Relaxed structures: CoTeI

In CoTeI, every I atom was replaced by Cl or Br. Each began in the structure of CoTeI, and the atoms and the lattice relaxed within its symmetry.

CoTeI (P21/m), relaxed in rev-vdW-DF2 (VASP):
{"group": "P2_1/m", "cell": {"a": 6.042, "b": 3.758, "c": 6.696, "beta": 91.63}, "sites": [["Co", "2e", 0.4961, 0.75, 0.7548], ["I", "2e", 0.2595, 0.75, 0.4103], ["Te", "2e", 0.2874, 0.25, 0.9186]]}

CoTeI (P21/m), relaxed in vdW-DF2 (SIESTA):
{"group": "P2_1/m", "cell": {"a": 6.249, "b": 3.929, "c": 6.961, "beta": 91.12}, "sites": [["Co", "2e", 0.4965, 0.75, 0.7581], ["I", "2e", 0.2573, 0.75, 0.4128], ["Te", "2e", 0.2816, 0.25, 0.9183]]}

CoTeCl (P21/m), relaxed in rev-vdW-DF2 (VASP):
{"group": "P2_1/m", "cell": {"a": 5.684, "b": 3.538, "c": 6.301, "beta": 91.54}, "sites": [["Cl", "2e", 0.2746, 0.75, 0.4203], ["Co", "2e", 0.4987, 0.25, 0.2613], ["Te", "2e", 0.2708, 0.25, 0.9168]]}

CoTeCl (P21/m), relaxed in vdW-DF2 (SIESTA):
{"group": "P2_1/m", "cell": {"a": 5.849, "b": 3.713, "c": 6.507, "beta": 91.76}, "sites": [["Cl", "2e", 0.2753, 0.75, 0.419], ["Co", "2e", 0.499, 0.25, 0.2603], ["Te", "2e", 0.2652, 0.25, 0.9127]]}

CoTeBr (P21/m), relaxed in rev-vdW-DF2 (VASP):
{"group": "P2_1/m", "cell": {"a": 5.803, "b": 3.622, "c": 6.479, "beta": 90.92}, "sites": [["Br", "2e", 0.2638, 0.75, 0.4186], ["Co", "2e", 0.4984, 0.75, 0.7467], ["Te", "2e", 0.2767, 0.25, 0.9203]]}

CoTeBr (P21/m), relaxed in vdW-DF2 (SIESTA):
{"group": "P2_1/m", "cell": {"a": 5.981, "b": 3.796, "c": 6.713, "beta": 90.79}, "sites": [["Br", "2e", 0.2646, 0.75, 0.4192], ["Co", "2e", 0.4989, 0.75, 0.7485], ["Te", "2e", 0.2713, 0.25, 0.9179]]}

CoTeBr (P21/m), held on the lattice of CoTeI, relaxed in r2SCAN+rVV10 (VASP):
{"group": "P2_1/m", "cell": {"a": 6.287, "b": 3.742, "c": 6.657, "beta": 91.55}, "sites": [["Br", "2e", 0.2865, 0.75, 0.4159], ["Co", "2e", 0.4991, 0.25, 0.2499], ["Te", "2e", 0.298, 0.25, 0.9166]]}

CoTeBr (P21/m), held on the lattice of CoTeI, relaxed in rev-vdW-DF2 (VASP):
{"group": "P2_1/m", "cell": {"a": 6.042, "b": 3.758, "c": 6.696, "beta": 91.63}, "sites": [["Br", "2e", 0.2797, 0.75, 0.4153], ["Co", "2e", 0.4995, 0.75, 0.7505], ["Te", "2e", 0.2917, 0.25, 0.9169]]}

CoTeBr (P21/m), held on the lattice of CoTeI, relaxed in vdW-DF2 (SIESTA):
{"group": "P2_1/m", "cell": {"a": 6.25, "b": 3.929, "c": 6.961, "beta": 91.11}, "sites": [["Br", "2e", 0.2797, 0.75, 0.417], ["Co", "2e", 0.4991, 0.75, 0.752], ["Te", "2e", 0.2851, 0.25, 0.9164]]}
